Relaxed structures: Ca3AsClBr2

In Ca3AsClBr2, every As atom was replaced by P or Bi. Each began in the structure of Ca3AsClBr2, and the atoms and the lattice relaxed within its symmetry.

Ca3AsClBr2 (P4/mmm), relaxed in HSE06 (VASP):
{"group": "P4/mmm", "cell": {"a": 5.85, "c": 5.963}, "sites": [["As", "1b", 0, 0, 0.5], ["Br", "2f", 0, 0.5, 0], ["Ca", "1a", 0, 0, 0], ["Ca", "2e", 0, 0.5, 0.5], ["Cl", "1d", 0.5, 0.5, 0.5]]}

Ca3AsClBr2 (P4/mmm), relaxed in SCAN (VASP):
{"group": "P4/mmm", "cell": {"a": 5.815, "c": 5.923}, "sites": [["As", "1b", 0, 0, 0.5], ["Br", "2f", 0, 0.5, 0], ["Ca", "1a", 0, 0, 0], ["Ca", "2e", 0, 0.5, 0.5], ["Cl", "1d", 0.5, 0.5, 0.5]]}

Ca3AsClBr2 (P4/mmm), relaxed in optB88-vdW (SIESTA):
{"group": "P4/mmm", "cell": {"a": 5.825, "c": 5.943}, "sites": [["As", "1b", 0, 0, 0.5], ["Br", "2f", 0, 0.5, 0], ["Ca", "1a", 0, 0, 0], ["Ca", "2e", 0, 0.5, 0.5], ["Cl", "1d", 0.5, 0.5, 0.5]]}

Ca3PClBr2 (P4/mmm), relaxed in SCAN (VASP):
{"group": "P4/mmm", "cell": {"a": 5.756, "c": 5.874}, "sites": [["Br", "2f", 0, 0.5, 0], ["Ca", "1a", 0, 0, 0], ["Ca", "2e", 0, 0.5, 0.5], ["Cl", "1d", 0.5, 0.5, 0.5], ["P", "1b", 0, 0, 0.5]]}

Ca3PClBr2 (P4/mmm), relaxed in optB88-vdW (SIESTA):
{"group": "P4/mmm", "cell": {"a": 5.763, "c": 5.886}, "sites": [["Br", "2f", 0, 0.5, 0], ["Ca", "1a", 0, 0, 0], ["Ca", "2e", 0, 0.5, 0.5], ["Cl", "1d", 0.5, 0.5, 0.5], ["P", "1b", 0, 0, 0.5]]}

Ca3BiClBr2 (P4/mmm), unstable to distortion according to a learned potential, relaxed in PBEsol (GPAW):
{"group": "P4/mmm", "cell": {"a": 6.009, "c": 6.099}, "sites": [["Bi", "1b", 0, 0, 0.5], ["Br", "2f", 0, 0.5, 0], ["Ca", "1a", 0, 0, 0], ["Ca", "2e", 0, 0.5, 0.5], ["Cl", "1d", 0.5, 0.5, 0.5]]}

Ca3BiClBr2 (P4/mmm), unstable to distortion according to a learned potential, relaxed in r2SCAN (VASP):
{"group": "P4/mmm", "cell": {"a": 6.075, "c": 6.169}, "sites": [["Bi", "1b", 0, 0, 0.5], ["Br", "2f", 0, 0.5, 0], ["Ca", "1a", 0, 0, 0], ["Ca", "2e", 0, 0.5, 0.5], ["Cl", "1d", 0.5, 0.5, 0.5]]}

Ca3BiClBr2 (P4/mmm), unstable to distortion according to a learned potential, relaxed in SCAN (VASP):
{"group": "P4/mmm", "cell": {"a": 6.051, "c": 6.143}, "sites": [["Bi", "1b", 0, 0, 0.5], ["Br", "2f", 0, 0.5, 0], ["Ca", "1a", 0, 0, 0], ["Ca", "2e", 0, 0.5, 0.5], ["Cl", "1d", 0.5, 0.5, 0.5]]}

Ca3BiClBr2 (P4/mmm), unstable to distortion according to a learned potential, relaxed in optB88-vdW (SIESTA):
{"group": "P4/mmm", "cell": {"a": 6.055, "c": 6.154}, "sites": [["Bi", "1b", 0, 0, 0.5], ["Br", "2f", 0, 0.5, 0], ["Ca", "1a", 0, 0, 0], ["Ca", "2e", 0, 0.5, 0.5], ["Cl", "1d", 0.5, 0.5, 0.5]]}

Ca3PClBr2 (P4/mmm), held on the lattice of Ca3AsClBr2, relaxed in HSE06 (VASP):
{"group": "P4/mmm", "cell": {"a": 5.85, "c": 5.963}, "sites": [["Br", "2f", 0, 0.5, 0], ["Ca", "1a", 0, 0, 0], ["Ca", "2e", 0, 0.5, 0.5], ["Cl", "1d", 0.5, 0.5, 0.5], ["P", "1b", 0, 0, 0.5]]}

Ca3PClBr2 (P4/mmm), held on the lattice of Ca3AsClBr2, relaxed in PBEsol (GPAW):
{"group": "P4/mmm", "cell": {"a": 5.773, "c": 5.881}, "sites": [["Br", "2f", 0, 0.5, 0], ["Ca", "1a", 0, 0, 0], ["Ca", "2e", 0, 0.5, 0.5], ["Cl", "1d", 0.5, 0.5, 0.5], ["P", "1b", 0, 0, 0.5]]}

Ca3PClBr2 (P4/mmm), held on the lattice of Ca3AsClBr2, relaxed in r2SCAN (VASP):
{"group": "P4/mmm", "cell": {"a": 5.835, "c": 5.945}, "sites": [["Br", "2f", 0, 0.5, 0], ["Ca", "1a", 0, 0, 0], ["Ca", "2e", 0, 0.5, 0.5], ["Cl", "1d", 0.5, 0.5, 0.5], ["P", "1b", 0, 0, 0.5]]}

Ca3PClBr2 (P4/mmm), held on the lattice of Ca3AsClBr2, relaxed in SCAN (VASP):
{"group": "P4/mmm", "cell": {"a": 5.815, "c": 5.923}, "sites": [["Br", "2f", 0, 0.5, 0], ["Ca", "1a", 0, 0, 0], ["Ca", "2e", 0, 0.5, 0.5], ["Cl", "1d", 0.5, 0.5, 0.5], ["P", "1b", 0, 0, 0.5]]}

Ca3PClBr2 (P4/mmm), held on the lattice of Ca3AsClBr2, relaxed in optB88-vdW (SIESTA):
{"group": "P4/mmm", "cell": {"a": 5.825, "c": 5.943}, "sites": [["Br", "2f", 0, 0.5, 0], ["Ca", "1a", 0, 0, 0], ["Ca", "2e", 0, 0.5, 0.5], ["Cl", "1d", 0.5, 0.5, 0.5], ["P", "1b", 0, 0, 0.5]]}
